Relaxed structures: TiCoNiSi6

In TiCoNiSi6, one Co atom in 4 was replaced by Fe, Cu or Ru. All runs used one cell of 36 atoms, in which the atoms and the lattice relaxed.

TiCoNiSi6 (P3m1), relaxed in PBE:
{"group": "P3m1", "cell": {"a": 3.693, "c": 10.858}, "sites": [["Co", "1a", 0, 0, 0.0179], ["Ni", "1b", "1/3", "2/3", 0.3159], ["Si", "1a", 0, 0, 0.2288], ["Si", "1a", 0, 0, 0.8092], ["Si", "1b", "1/3", "2/3", 0.0959], ["Si", "1b", "1/3", "2/3", 0.5276], ["Si", "1c", "2/3", "1/3", 0.4091], ["Si", "1c", "2/3", "1/3", 0.929], ["Ti", "1c", "2/3", "1/3", 0.6666]]}

TiCoNiSi6 (P3m1), relaxed in r2SCAN:
{"group": "P3m1", "cell": {"a": 3.673, "c": 10.753}, "sites": [["Co", "1a", 0, 0, 0.0187], ["Ni", "1b", "1/3", "2/3", 0.3153], ["Si", "1a", 0, 0, 0.2293], ["Si", "1a", 0, 0, 0.8104], ["Si", "1b", "1/3", "2/3", 0.0958], ["Si", "1b", "1/3", "2/3", 0.5263], ["Si", "1c", "2/3", "1/3", 0.4063], ["Si", "1c", "2/3", "1/3", 0.9315], ["Ti", "1c", "2/3", "1/3", 0.6663]]}

Fe substituting for Co in TiCoNiSi6 (P3m1), 1 in 4, relaxed in PBE:
{"group": "P3m1", "cell": {"a": 7.378, "c": 10.893}, "sites": [["Co", "3d", 0, 0.5, 0.0179], ["Fe", "1a", 0, 0, 0.0176], ["Ni", "1c", "2/3", "1/3", 0.3159], ["Ni", "3d", 0.1671, 0.3341, 0.3167], ["Si", "1a", 0, 0, 0.2278], ["Si", "1a", 0, 0, 0.8091], ["Si", "1b", "1/3", "2/3", 0.4107], ["Si", "1b", "1/3", "2/3", 0.9291], ["Si", "1c", "2/3", "1/3", 0.096], ["Si", "1c", "2/3", "1/3", 0.5269], ["Si", "3d", 0.0005, 0.5003, 0.2282], ["Si", "3d", 0.166, 0.3319, 0.0963], ["Si", "3d", 0.1669, 0.3338, 0.5275], ["Si", "3d", 0.332, 0.166, 0.9281], ["Si", "3d", 0.3329, 0.1665, 0.4094], ["Si", "3d", 0.5004, 0.0008, 0.8095], ["Ti", "1b", "1/3", "2/3", 0.6678], ["Ti", "3d", 0.3343, 0.1672, 0.6659]]}

Fe substituting for Co in TiCoNiSi6 (P3m1), 1 in 4, relaxed in r2SCAN:
{"group": "P3m1", "cell": {"a": 7.339, "c": 10.79}, "sites": [["Co", "3d", 0.5, 0, 0.0187], ["Fe", "1a", 0, 0, 0.0183], ["Ni", "1c", "2/3", "1/3", 0.3152], ["Ni", "3d", 0.1671, 0.3342, 0.3161], ["Si", "1a", 0, 0, 0.2282], ["Si", "1a", 0, 0, 0.8104], ["Si", "1b", "1/3", "2/3", 0.4079], ["Si", "1b", "1/3", "2/3", 0.9319], ["Si", "1c", "2/3", "1/3", 0.0959], ["Si", "1c", "2/3", "1/3", 0.5255], ["Si", "3d", 0.0005, 0.5003, 0.2288], ["Si", "3d", 0.1659, 0.3318, 0.0963], ["Si", "3d", 0.1669, 0.3338, 0.5262], ["Si", "3d", 0.3319, 0.166, 0.9308], ["Si", "3d", 0.3329, 0.1665, 0.4065], ["Si", "3d", 0.5004, 0.0008, 0.8108], ["Ti", "1b", "1/3", "2/3", 0.6675], ["Ti", "3d", 0.3344, 0.1672, 0.6656]]}

Cu substituting for Co in TiCoNiSi6 (P3m1), 1 in 4, relaxed in PBE:
{"group": "P3m1", "cell": {"a": 7.424, "c": 10.839}, "sites": [["Co", "3d", 0.5003, 0.0006, 0.0173], ["Cu", "1a", 0, 0, 0.0194], ["Ni", "1c", "2/3", "1/3", 0.317], ["Ni", "3d", 0.1666, 0.3331, 0.3158], ["Si", "1a", 0, 0, 0.2343], ["Si", "1a", 0, 0, 0.8073], ["Si", "1b", "1/3", "2/3", 0.4092], ["Si", "1b", "1/3", "2/3", 0.9275], ["Si", "1c", "2/3", "1/3", 0.0967], ["Si", "1c", "2/3", "1/3", 0.5291], ["Si", "3d", 0.0038, 0.5019, 0.8062], ["Si", "3d", 0.1662, 0.3325, 0.5283], ["Si", "3d", 0.1721, 0.3443, 0.0989], ["Si", "3d", 0.3341, 0.1671, 0.4107], ["Si", "3d", 0.3433, 0.1717, 0.9233], ["Si", "3d", 0.5011, 0.0022, 0.231], ["Ti", "1b", "1/3", "2/3", 0.664], ["Ti", "3d", 0.3321, 0.1661, 0.667]]}

Cu substituting for Co in TiCoNiSi6 (P3m1), 1 in 4, relaxed in r2SCAN:
{"group": "P3m1", "cell": {"a": 7.382, "c": 10.729}, "sites": [["Co", "3d", 0.5002, 0.0004, 0.0182], ["Cu", "1a", 0, 0, 0.0201], ["Ni", "1c", "2/3", "1/3", 0.3164], ["Ni", "3d", 0.1665, 0.3329, 0.3151], ["Si", "1a", 0, 0, 0.2349], ["Si", "1a", 0, 0, 0.8082], ["Si", "1b", "1/3", "2/3", 0.4064], ["Si", "1b", "1/3", "2/3", 0.9296], ["Si", "1c", "2/3", "1/3", 0.0964], ["Si", "1c", "2/3", "1/3", 0.528], ["Si", "3d", 0.0034, 0.5017, 0.8075], ["Si", "3d", 0.1663, 0.3326, 0.5271], ["Si", "3d", 0.1721, 0.3442, 0.0984], ["Si", "3d", 0.3342, 0.1671, 0.4082], ["Si", "3d", 0.343, 0.1715, 0.926], ["Si", "3d", 0.5011, 0.0022, 0.2315], ["Ti", "1b", "1/3", "2/3", 0.6639], ["Ti", "3d", 0.332, 0.166, 0.6669]]}

Ru substituting for Co in TiCoNiSi6 (P3m1), 1 in 4, relaxed in PBE:
{"group": "P3m1", "cell": {"a": 7.411, "c": 10.953}, "sites": [["Co", "3d", 0.5002, 0.0004, 0.0172], ["Ni", "1c", "2/3", "1/3", 0.3158], ["Ni", "3d", 0.1688, 0.3377, 0.3188], ["Ru", "1a", 0, 0, 0.02], ["Si", "1a", 0, 0, 0.2387], ["Si", "1a", 0, 0, 0.8018], ["Si", "1b", "1/3", "2/3", 0.4142], ["Si", "1b", "1/3", "2/3", 0.93], ["Si", "1c", "2/3", "1/3", 0.0955], ["Si", "1c", "2/3", "1/3", 0.5256], ["Si", "3d", 0.0026, 0.5013, 0.8078], ["Si", "3d", 0.1675, 0.3351, 0.5284], ["Si", "3d", 0.1719, 0.3438, 0.1016], ["Si", "3d", 0.3321, 0.1661, 0.4097], ["Si", "3d", 0.3407, 0.1703, 0.92], ["Si", "3d", 0.5007, 0.0015, 0.2289], ["Ti", "1b", "1/3", "2/3", 0.6678], ["Ti", "3d", 0.3352, 0.1676, 0.6643]]}

Ru substituting for Co in TiCoNiSi6 (P3m1), 1 in 4, relaxed in r2SCAN:
{"group": "P3m1", "cell": {"a": 7.372, "c": 10.852}, "sites": [["Co", "3d", 0.5002, 0.0004, 0.0181], ["Ni", "1c", "2/3", "1/3", 0.3152], ["Ni", "3d", 0.1689, 0.3378, 0.3183], ["Ru", "1a", 0, 0, 0.0205], ["Si", "1a", 0, 0, 0.2393], ["Si", "1a", 0, 0, 0.8028], ["Si", "1b", "1/3", "2/3", 0.4115], ["Si", "1b", "1/3", "2/3", 0.9326], ["Si", "1c", "2/3", "1/3", 0.0954], ["Si", "1c", "2/3", "1/3", 0.5243], ["Si", "3d", 0.0026, 0.5013, 0.8091], ["Si", "3d", 0.1677, 0.3353, 0.5271], ["Si", "3d", 0.172, 0.3439, 0.1018], ["Si", "3d", 0.3322, 0.1661, 0.407], ["Si", "3d", 0.3413, 0.1706, 0.9222], ["Si", "3d", 0.5007, 0.0015, 0.2295], ["Ti", "1b", "1/3", "2/3", 0.6675], ["Ti", "3d", 0.3346, 0.1673, 0.664]]}
